Relaxed structures: MgAl2O4

One point defect at a time was put into MgAl2O4: O vacancy (next to 3 Al and 1 Mg); Mg vacancy; Mg-on-Al antisite (4-fold site). The perfect cell has 28 atoms. Its lattice was held, and the atoms relaxed.

A neutral O vacancy (next to 3 Al and 1 Mg) in MgAl2O4 (Imma), 28-atom cell, relaxed in PBEsol (VASP):
27
Lattice="-5.6605 0 0 0 -5.7295 0 0 0 8.0622" pbc="T T T"
Al -2.797 -2.851 0
O -4.144 -1.432 0.029
O -1.485 -1.432 0.023
Al -2.797 -0.014 0
Al -5.644 -1.432 1.08
O -2.844 -5.722 1.883
O -2.844 -2.873 1.883
Mg -4.265 -4.297 1.971
Mg -1.426 -4.297 2.019
O -0.008 -5.724 2.139
O -0.008 -2.87 2.139
Al -2.84 -1.432 2.948
Al -5.66 -5.723 4.035
O -4.325 -4.297 4.043
Al -5.66 -2.871 4.035
O -4.332 -1.432 4.006
O -1.341 -1.432 4.001
O -1.34 -4.297 4.052
Al -2.832 -4.297 5.118
O -0.009 -2.865 5.919
O -0.009 0 5.919
Mg -1.416 -1.432 6.037
Mg -4.262 -1.432 6.056
O -2.845 -2.862 6.183
O -2.845 -0.003 6.183
Al -5.581 -4.297 7.032
O -1.528 -4.297 8.038

A neutral Mg vacancy in MgAl2O4 (Imma), 28-atom cell, spin-polarized, relaxed in PBEsol (VASP):
{"group": "P2/m", "cell": {"a": 5.661, "b": 5.729, "c": 8.062, "beta": 90.0}, "sites": [["Al", "2m", 0.2453, 0, 0.1215], ["Al", "2n", 0.247, 0.5, 0.3837], ["Al", "4o", 0.2589, 0.2547, 0.7526], ["Mg", "1b", 0, 0.5, 0], ["Mg", "1c", 0, 0, 0.5], ["Mg", "1g", 0.5, 0, 0.5], ["O", "2m", 0.02, 0, 0.7509], ["O", "2m", 0.4875, 0, 0.7539], ["O", "2n", 0.0182, 0.5, 0.7468], ["O", "2n", 0.4848, 0.5, 0.7406], ["O", "4o", 0.2363, 0.2431, 0.9846], ["O", "4o", 0.2505, 0.2488, 0.5154]]}

A neutral Mg-on-Al antisite (4-fold site) in MgAl2O4 (Imma), 28-atom cell, spin-polarized, relaxed in PBEsol (VASP):
28
Lattice="-5.6605 0 0 0 -5.7295 0 0 0 8.0622" pbc="T T T"
O -4.162 -1.432 0.021
O -1.498 -1.432 0.021
Al 0 -1.432 1.077
O -2.83 -5.653 1.797
O -2.83 -2.942 1.797
Mg -4.256 -4.297 2.002
Mg -1.405 -4.297 2.002
O 0 -2.865 2.14
O 0 0 2.14
Mg -2.83 -1.432 2.988
O -4.332 -4.297 4.053
O -1.328 -4.297 4.053
Al 0 -2.845 4.062
O -4.417 -1.432 4.09
O -1.244 -1.432 4.09
Al 0 -0.019 4.062
Al -2.83 -4.297 5.095
O 0 -5.723 5.961
O 0 -2.871 5.961
Mg -4.257 -1.432 6.057
Mg -1.403 -1.432 6.057
O -2.83 -2.859 6.159
O -2.83 -0.005 6.159
Al 0 -4.297 6.992
Al -2.83 -5.712 8.038
O -4.17 -4.297 8.009
O -1.491 -4.297 8.009
Al -2.83 -2.882 8.038
